Relaxed structures: ScAsSe

In ScAsSe, every As atom was replaced by P, Sb or Bi. Each began in the structure of ScAsSe, and the atoms and the lattice relaxed within its symmetry.

ScAsSe (I4/mmm), relaxed in SOGGA11 (VASP):
{"group": "I4/mmm", "cell": {"a": 3.744, "c": 16.765}, "sites": [["As", "4c", 0, 0.5, 0], ["Sc", "4e", 0, 0, 0.1417], ["Se", "4e", 0, 0, 0.3098]]}

ScAsSe (I4/mmm), relaxed in HSE12s (our DFT code):
{"group": "I4/mmm", "cell": {"a": 3.732, "c": 16.761}, "sites": [["As", "4c", 0, 0.5, 0], ["Sc", "4e", 0, 0, 0.1408], ["Se", "4e", 0, 0, 0.3112]]}

ScAsSe (I4/mmm), relaxed in HSE06 (our DFT code):
{"group": "I4/mmm", "cell": {"a": 3.735, "c": 16.758}, "sites": [["As", "4c", 0, 0.5, 0], ["Sc", "4e", 0, 0, 0.1407], ["Se", "4e", 0, 0, 0.3111]]}

ScPSe (I4/mmm), unstable to distortion according to a learned potential, relaxed in SOGGA11 (VASP):
{"group": "I4/mmm", "cell": {"a": 3.622, "c": 16.658}, "sites": [["P", "4c", 0, 0.5, 0], ["Sc", "4e", 0, 0, 0.1357], ["Se", "4e", 0, 0, 0.3096]]}

ScSbSe (I4/mmm), relaxed in SOGGA11 (VASP):
{"group": "I4/mmm", "cell": {"a": 4.04, "c": 17.099}, "sites": [["Sb", "4c", 0, 0.5, 0], ["Sc", "4e", 0, 0, 0.153], ["Se", "4e", 0, 0, 0.3119]]}

ScSbSe (I4/mmm), relaxed in r2SCAN (our DFT code):
{"group": "I4/mmm", "cell": {"a": 4.032, "c": 17.09}, "sites": [["Sb", "4c", 0, 0.5, 0], ["Sc", "4e", 0, 0, 0.1513], ["Se", "4e", 0, 0, 0.3109]]}

ScSbSe (I4/mmm), relaxed in HSE12s (our DFT code):
{"group": "I4/mmm", "cell": {"a": 4.016, "c": 16.992}, "sites": [["Sb", "4c", 0, 0.5, 0], ["Sc", "4e", 0, 0, 0.151], ["Se", "4e", 0, 0, 0.3108]]}

ScSbSe (I4/mmm), relaxed in HSE06 (our DFT code):
{"group": "I4/mmm", "cell": {"a": 4.019, "c": 16.982}, "sites": [["Sb", "4c", 0, 0.5, 0], ["Sc", "4e", 0, 0, 0.1508], ["Se", "4e", 0, 0, 0.3108]]}

ScBiSe (I4/mmm), unstable to distortion according to a learned potential, relaxed in SOGGA11 (VASP):
{"group": "I4/mmm", "cell": {"a": 4.159, "c": 17.177}, "sites": [["Bi", "4c", 0, 0.5, 0], ["Sc", "4e", 0, 0, 0.1571], ["Se", "4e", 0, 0, 0.3134]]}

ScBiSe (I4/mmm), unstable to distortion according to a learned potential, relaxed in r2SCAN (our DFT code):
{"group": "I4/mmm", "cell": {"a": 4.181, "c": 17.207}, "sites": [["Bi", "4c", 0, 0.5, 0], ["Sc", "4e", 0, 0, 0.1561], ["Se", "4e", 0, 0, 0.3115]]}

ScBiSe (I4/mmm), unstable to distortion according to a learned potential, relaxed in HSE12s (our DFT code):
{"group": "I4/mmm", "cell": {"a": 4.165, "c": 17.111}, "sites": [["Bi", "4c", 0, 0.5, 0], ["Sc", "4e", 0, 0, 0.1555], ["Se", "4e", 0, 0, 0.3112]]}

ScBiSe (I4/mmm), unstable to distortion according to a learned potential, relaxed in HSE06 (our DFT code):
{"group": "I4/mmm", "cell": {"a": 4.167, "c": 17.099}, "sites": [["Bi", "4c", 0, 0.5, 0], ["Sc", "4e", 0, 0, 0.1554], ["Se", "4e", 0, 0, 0.3113]]}

ScSbSe (I4/mmm), held on the lattice of ScAsSe, relaxed in PBEsol (our DFT code):
{"group": "I4/mmm", "cell": {"a": 3.71, "c": 16.563}, "sites": [["Sb", "4c", 0, 0.5, 0], ["Sc", "4e", 0, 0, 0.1471], ["Se", "4e", 0, 0, 0.3111]]}

ScSbSe (I4/mmm), held on the lattice of ScAsSe, relaxed in SOGGA11 (VASP):
{"group": "I4/mmm", "cell": {"a": 3.742, "c": 16.769}, "sites": [["Sb", "4c", 0, 0.5, 0], ["Sc", "4e", 0, 0, 0.149], ["Se", "4e", 0, 0, 0.3109]]}

ScSbSe (I4/mmm), held on the lattice of ScAsSe, relaxed in r2SCAN (our DFT code):
{"group": "I4/mmm", "cell": {"a": 3.743, "c": 16.838}, "sites": [["Sb", "4c", 0, 0.5, 0], ["Sc", "4e", 0, 0, 0.1477], ["Se", "4e", 0, 0, 0.3112]]}

ScSbSe (I4/mmm), held on the lattice of ScAsSe, relaxed in HSE12s (our DFT code):
{"group": "I4/mmm", "cell": {"a": 3.73, "c": 16.75}, "sites": [["Sb", "4c", 0, 0.5, 0], ["Sc", "4e", 0, 0, 0.1474], ["Se", "4e", 0, 0, 0.3111]]}

ScSbSe (I4/mmm), held on the lattice of ScAsSe, relaxed in HSE06 (our DFT code):
{"group": "I4/mmm", "cell": {"a": 3.732, "c": 16.747}, "sites": [["Sb", "4c", 0, 0.5, 0], ["Sc", "4e", 0, 0, 0.1472], ["Se", "4e", 0, 0, 0.311]]}
